Relaxed structures: YSeH

Films of YSeH with (11-20) faces were cut to different thicknesses. Each has the bulk's composition, and bare surfaces. Indices refer to the conventional cell of the ordered crystal (P-6m2). The in-plane lattice was held at the bulk's, and all atoms relaxed.

YSeH (P-6m2), relaxed in PW91 (VASP):
{"group": "P-6m2", "cell": {"a": 3.842, "c": 3.918}, "sites": [["H", "1a", 0, 0, 0], ["Se", "1d", "1/3", "2/3", 0.5], ["Y", "1e", "2/3", "1/3", 0]]}

The (11-20) surface of YSeH (P-6m2), 3.8 Å film, relaxed in PBEsol (GPAW):
6
Lattice="3.8459 0 0 0 6.5623 0 0 0 14.8964" pbc="T T F"
H 0 1.366 6.208
Se 1.923 5.159 6.223
Y 0 3.318 7.063
Y 0 0.037 7.834
Se 1.923 1.878 8.673
H 0 4.647 8.688

The (11-20) surface of YSeH (P-6m2), 3.8 Å film, relaxed in PW91 (VASP):
6
Lattice="3.9176 0 0 0 6.6546 0 0 0 14.8964" pbc="T T F"
H 0 1.432 6.199
Se 1.959 5.186 6.199
Y 0 3.364 7.109
Y 0 0.037 7.787
Se 1.959 1.858 8.697
H 0 4.76 8.697

The (11-20) surface of YSeH (P-6m2), 5.7 Å film, relaxed in PBEsol (GPAW):
9
Lattice="3.8459 0 0 0 6.5623 0 0 0 16.7928" pbc="T T F"
Se 1.923 5.318 6.366
H 0 1.22 6.547
Y 0 3.337 6.65
Se 1.923 2.159 8.396
H 0 4.372 8.396
Y 0 6.531 8.396
Y 0 3.337 10.143
H 0 1.22 10.245
Se 1.923 5.318 10.427

The (11-20) surface of YSeH (P-6m2), 5.7 Å film, relaxed in PW91 (VASP):
9
Lattice="3.9176 0 0 0 6.6546 0 0 0 16.7928" pbc="T T F"
Se 1.959 5.366 6.309
H 0 1.257 6.54
Y 0 3.386 6.637
Se 1.959 2.185 8.396
H 0 4.44 8.396
Y 0 6.63 8.396
Y 0 3.386 10.155
H 0 1.257 10.253
Se 1.959 5.366 10.483

The (11-20) surface of YSeH (P-6m2), 7.6 Å film, relaxed in PBEsol (GPAW):
12
Lattice="3.8459 0 0 0 6.5623 0 0 0 18.6891" pbc="T T F"
Se 1.923 5.301 6.324
H 0 1.259 6.469
Y 0 3.339 6.771
Y 0 6.537 8.211
Se 1.923 2.175 8.496
H 0 4.357 8.552
H 0 1.076 10.137
Se 1.923 5.456 10.193
Y 0 3.256 10.478
Y 0 0.058 11.918
H 0 4.54 12.221
Se 1.923 2.02 12.365

The (11-20) surface of YSeH (P-6m2), 7.6 Å film, relaxed in PW91 (VASP):
12
Lattice="3.9176 0 0 0 6.6546 0 0 0 18.6891" pbc="T T F"
Se 1.959 5.354 6.267
H 0 1.298 6.452
Y 0 3.387 6.756
Y 0 6.629 8.186
Se 1.959 2.202 8.486
H 0 4.42 8.544
H 0 1.093 10.145
Se 1.959 5.529 10.203
Y 0 3.302 10.503
Y 0 0.06 11.933
H 0 4.626 12.237
Se 1.959 2.027 12.422

The (11-20) surface of YSeH (P-6m2), 9.5 Å film, relaxed in PBEsol (GPAW):
15
Lattice="3.8459 0 0 0 6.5623 0 0 0 20.5855" pbc="T T F"
Se 1.923 5.317 6.342
H 0 1.249 6.499
Y 0 3.35 6.712
Y 0 6.54 8.295
Se 1.923 2.159 8.431
H 0 4.378 8.477
H 0 1.055 10.293
Y 0 3.259 10.293
Se 1.923 5.48 10.293
H 0 4.378 12.109
Se 1.923 2.159 12.154
Y 0 6.54 12.29
Y 0 3.35 13.874
H 0 1.249 14.086
Se 1.923 5.317 14.243

The (11-20) surface of YSeH (P-6m2), 9.5 Å film, relaxed in PW91 (VASP):
15
Lattice="3.9176 0 0 0 6.6546 0 0 0 20.5855" pbc="T T F"
Se 1.959 5.368 6.267
H 0 1.288 6.469
Y 0 3.399 6.678
Y 0 6.634 8.264
Se 1.959 2.187 8.408
H 0 4.441 8.455
H 0 1.073 10.293
Y 0 3.303 10.293
Se 1.959 5.556 10.293
H 0 4.441 12.13
Se 1.959 2.187 12.178
Y 0 6.634 12.322
Y 0 3.399 13.907
H 0 1.288 14.117
Se 1.959 5.368 14.319
